Relaxed structures: VTe2

Sheets with different numbers of (0001) layers were taken from layered VTe2, stacked as in the bulk. Each sheet stands free in vacuum, and its atoms and in-plane lattice relaxed.

A sheet of VTe2 (P-3m1), 1 layer, spin-polarized, relaxed in PBE+D3(BJ) (GPAW):
3
Lattice="3.5149 0 0 -1.7575 3.044 0 0 0 16.4041" pbc="T T F"
Te 1.757 1.015 6.448
V 0 0 8.202
Te 0 2.029 9.956

A sheet of VTe2 (P-3m1), 2 layers, spin-polarized, relaxed in PBE+D3(BJ) (GPAW):
6
Lattice="3.529 0 0 -1.7645 3.0562 0 0 0 22.7333" pbc="T T F"
Te 1.765 1.019 6.38
V 0 0 8.134
Te 0 2.037 9.854
Te 1.765 1.019 12.88
V 0 0 14.599
Te 0 2.037 16.354

A sheet of VTe2 (P-3m1), 4 layers, spin-polarized, relaxed in PBE+D3(BJ) (GPAW):
12
Lattice="3.5461 0 0 -1.7731 3.071 0 0 0 35.3918" pbc="T T F"
Te 1.773 1.024 6.327
V 0 0 8.077
Te 0 2.047 9.787
Te 1.773 1.024 12.777
V 0 0 14.496
Te 0 2.047 16.21
Te 1.773 1.024 19.182
V 0 0 20.896
Te 0 2.047 22.615
Te 1.773 1.024 25.605
V 0 0 27.315
Te 0 2.047 29.065
